Relaxed structures: TiPd4Ni3Ge4

Films of TiPd4Ni3Ge4 with (001) faces were cut to different thicknesses. Each has the bulk's composition, and bare surfaces. The in-plane lattice was held at the bulk's, and all atoms relaxed.

TiPd4Ni3Ge4 (P-42m), spin-polarized, relaxed in r2SCAN:
{"group": "P-42m", "cell": {"a": 5.162, "c": 6.421}, "sites": [["Ge", "4n", 0.2321, 0.2321, 0.2566], ["Ni", "1a", 0, 0, 0], ["Ni", "2e", 0, 0.5, 0], ["Pd", "4n", 0.2527, 0.2527, 0.6418], ["Ti", "1d", 0.5, 0.5, 0]]}

The (001) surface of TiPd4Ni3Ge4 (P-42m), 6.4 Å film, spin-polarized, relaxed in PBEsol:
12
Lattice="5.1149 0 0 0 5.1149 0 0 0 17.598" pbc="T T F"
Pd 1.442 1.442 6.797
Pd 3.673 3.673 6.797
Ge 4.021 1.094 6.952
Ge 1.094 4.021 6.952
Ni 0 0 8.799
Ni 2.557 0 8.799
Ni 0 2.557 8.799
Ti 2.557 2.557 8.799
Ge 1.094 1.094 10.646
Ge 4.021 4.021 10.646
Pd 3.673 1.442 10.801
Pd 1.442 3.673 10.801

The (001) surface of TiPd4Ni3Ge4 (P-42m), 6.4 Å film, spin-polarized, relaxed in r2SCAN:
12
Lattice="5.1623 0 0 0 5.1623 0 0 0 17.598" pbc="T T F"
Pd 1.408 1.408 6.796
Pd 3.754 3.754 6.796
Ge 4.034 1.128 6.998
Ge 1.128 4.034 6.998
Ni 0 0 8.799
Ni 2.581 0 8.799
Ni 0 2.581 8.799
Ti 2.581 2.581 8.799
Ge 1.128 1.128 10.6
Ge 4.034 4.034 10.6
Pd 3.754 1.408 10.802
Pd 1.408 3.754 10.802

The (001) surface of TiPd4Ni3Ge4 (P-42m), 12.8 Å film, spin-polarized, relaxed in PBEsol:
24
Lattice="5.1149 0 0 0 5.1149 0 0 0 24.0092" pbc="T T F"
Pd 1.387 1.387 6.797
Pd 3.728 3.728 6.797
Ge 3.989 1.126 6.995
Ge 1.126 3.989 6.995
Ni 0 0 8.803
Ni 2.557 0 8.846
Ni 0 2.557 8.846
Ti 2.557 2.557 8.785
Ge 1.167 1.167 10.474
Ge 3.947 3.947 10.474
Pd 3.772 1.343 11.072
Pd 1.343 3.772 11.072
Pd 1.343 1.343 12.937
Pd 3.772 3.772 12.937
Ge 3.947 1.167 13.535
Ge 1.167 3.947 13.535
Ni 0 0 15.207
Ni 2.557 0 15.163
Ni 0 2.557 15.163
Ti 2.557 2.557 15.224
Ge 1.126 1.126 17.014
Ge 3.989 3.989 17.014
Pd 3.728 1.387 17.213
Pd 1.387 3.728 17.213

The (001) surface of TiPd4Ni3Ge4 (P-42m), 12.8 Å film, spin-polarized, relaxed in r2SCAN (doubtful):
24
Lattice="5.1623 0 0 0 5.1623 0 0 0 24.0092" pbc="T T F"
Pd 1.348 1.348 6.788
Pd 3.815 3.815 6.788
Ge 4.007 1.156 7.03
Ge 1.156 4.007 7.03
Ni 0 0 8.818
Ni 2.581 0 8.838
Ni 0 2.581 8.838
Ti 2.581 2.581 8.765
Ge 1.191 1.191 10.453
Ge 3.971 3.971 10.453
Pd 3.836 1.327 11.086
Pd 1.327 3.836 11.086
Pd 1.327 1.327 12.924
Pd 3.836 3.836 12.924
Ge 3.971 1.191 13.556
Ge 1.191 3.971 13.556
Ni 0 0 15.192
Ni 2.581 0 15.171
Ni 0 2.581 15.171
Ti 2.581 2.581 15.244
Ge 1.156 1.156 16.979
Ge 4.007 4.007 16.979
Pd 3.815 1.348 17.221
Pd 1.348 3.815 17.221

The (001) surface of TiPd4Ni3Ge4 (P-42m), 19.2 Å film, spin-polarized, relaxed in PBEsol:
36
Lattice="5.1149 0 0 0 5.1149 0 0 0 30.4204" pbc="T T F"
Pd 1.384 1.384 6.79
Pd 3.731 3.731 6.79
Ge 3.989 1.126 7
Ge 1.126 3.989 7
Ni 0 0 8.808
Ni 2.557 0 8.838
Ni 0 2.557 8.838
Ti 2.557 2.557 8.775
Ge 1.178 1.178 10.467
Ge 3.937 3.937 10.467
Pd 3.78 1.335 11.087
Pd 1.335 3.78 11.087
Pd 1.304 1.304 12.919
Pd 3.811 3.811 12.919
Ge 3.926 1.189 13.555
Ge 1.189 3.926 13.555
Ni 0 0 15.21
Ni 2.557 0 15.21
Ni 0 2.557 15.21
Ti 2.557 2.557 15.21
Ge 1.189 1.189 16.866
Ge 3.926 3.926 16.866
Pd 3.811 1.304 17.502
Pd 1.304 3.811 17.502
Pd 1.335 1.335 19.333
Pd 3.78 3.78 19.333
Ge 3.937 1.178 19.954
Ge 1.178 3.937 19.954
Ni 0 0 21.612
Ni 2.557 0 21.582
Ni 0 2.557 21.582
Ti 2.557 2.557 21.645
Ge 1.126 1.126 23.421
Ge 3.989 3.989 23.421
Pd 3.731 1.384 23.63
Pd 1.384 3.731 23.63

The (001) surface of TiPd4Ni3Ge4 (P-42m), 19.2 Å film, spin-polarized, relaxed in r2SCAN (doubtful):
36
Lattice="5.1623 0 0 0 5.1623 0 0 0 30.4204" pbc="T T F"
Pd 1.347 1.347 6.781
Pd 3.816 3.816 6.781
Ge 4.007 1.155 7.025
Ge 1.155 4.007 7.025
Ni 0 0 8.815
Ni 2.581 0 8.829
Ni 0 2.581 8.829
Ti 2.581 2.581 8.755
Ge 1.194 1.194 10.445
Ge 3.968 3.968 10.445
Pd 3.834 1.328 11.084
Pd 1.328 3.834 11.084
Pd 1.303 1.303 12.911
Pd 3.859 3.859 12.911
Ge 3.966 1.197 13.561
Ge 1.197 3.966 13.561
Ni 0 0 15.21
Ni 2.581 0 15.21
Ni 0 2.581 15.21
Ti 2.581 2.581 15.21
Ge 1.197 1.197 16.86
Ge 3.966 3.966 16.86
Pd 3.859 1.303 17.51
Pd 1.303 3.859 17.51
Pd 1.328 1.328 19.336
Pd 3.834 3.834 19.336
Ge 3.968 1.194 19.975
Ge 1.194 3.968 19.975
Ni 0 0 21.605
Ni 2.581 0 21.591
Ni 0 2.581 21.591
Ti 2.581 2.581 21.666
Ge 1.155 1.155 23.396
Ge 4.007 4.007 23.396
Pd 3.816 1.347 23.639
Pd 1.347 3.816 23.639
